Crystal record: Sr2Bi2O7 (C2/m)

This crystal was modelled from Sr2V2O7 (C2/m) by replacing V by Bi.

We optimised the atoms and lattice with plane-wave HSE06 in VASP, keeping the symmetry. For comparison we relaxed it with r2SCAN (VASP) and the machine-learned potential PET-OMat-S.

Computing times, on virtual CPUs of a shared Intel Xeon server
Method | k-points | One run
HSE06 (VASP) | 3×3×3 | not given
r2SCAN (VASP) | 5×5×5 | not given
MS2 (GPAW) | 5×5×5 | 8.6 min on 8 CPUs
sX-LDA (VASP) | 3×3×3 | not given
HSE06+BSE (VASP) | 4×4×5 | not given
PET-OMat-S | n/a | under 1 s on 1 CPU
One run is the wall time to compute the 11-atom cell from scratch, at fixed geometry with those k-points, plus any analysis of its bands, orbitals and charges, which differs between methods. Semilocal runs correct the energies, forces and stresses of HSE06 (VASP) for a coarse k-mesh, and a single run's time leaves them out. The time of a method with +BSE in its name includes its semilocal bands and screening, but not the run whose gap it borrows.

Spin-orbit coupling is left out of the properties listed below, though the crystal holds Bi. The HSE06 k-mesh is coarse, which can put its gap about 0.05 eV off.

The crystal is monoclinic (C2/m). Its primitive cell in POSCAR format:
Sr2Bi2O7
1.0
3.6124 -5.2948 -0.0713
3.6124 5.2948 -0.0713
-1.0597 0 5.603
O Bi Sr
7 2 2
Direct
0 0 0.5
0.4324 0.4324 0.7107
0.5676 0.5676 0.2893
0.0724 0.3897 0.2076
0.9276 0.6103 0.7924
0.6103 0.9276 0.7924
0.3897 0.0724 0.2076
0.2519 0.2519 0.3907
0.7481 0.7481 0.6093
0.6921 0.3079 0
0.3079 0.6921 0

Sr has 6 O at 2.42 to 2.60 Å; Bi has 5 O at 1.97 to 2.47 Å.

Property | HSE06 | r2SCAN | PET-OMat-S
Band gap (eV) | 2.78 | 1.44 | n/a
Formation energy (eV/atom) | −1.582 | −1.722 | n/a
Volume per atom (Å³) | 19.41 | 19.53 | 20.26
Bulk modulus (GPa) | n/a | n/a | 61
Harmonic-mean electron mass (m_e) | 0.508 | 0.496 | n/a

In HSE06 the gap is indirect; the conduction edge is mainly O p and Bi s. Local-orbital PBEsol in the program SIESTA disagrees on the band gap, giving 0.53 eV. TASK in the program GPAW has no result, as it didn't converge within the allowed steps. Excitons were added by the Bethe-Salpeter equation (HSE06+BSE, in VASP), on r2SCAN bands moved rigidly to the gap of HSE06. In tests, such excitons' binding energies lay 10 to 90% above those of published calculations. The ions are held still. In a polar crystal their screening weakens the real binding, at times severalfold if it is well under 1 eV. HSE06's gap is often 1 to 3 eV too narrow in a wide-gap crystal, and about 1 eV in a thin film, which puts the excitons too low by as much, and an index up to 15% too high. In HSE06+BSE, the lowest direct exciton's binding energy is 1.11 eV and the lowest bright exciton's energy is 1.95 eV. The binding energy counts from the smallest direct gap, and that exciton is dark or weak.

At 0 K, PET-OMat-S finds it unstable, with imaginary vibration at the zone centre (down to 59i cm⁻¹).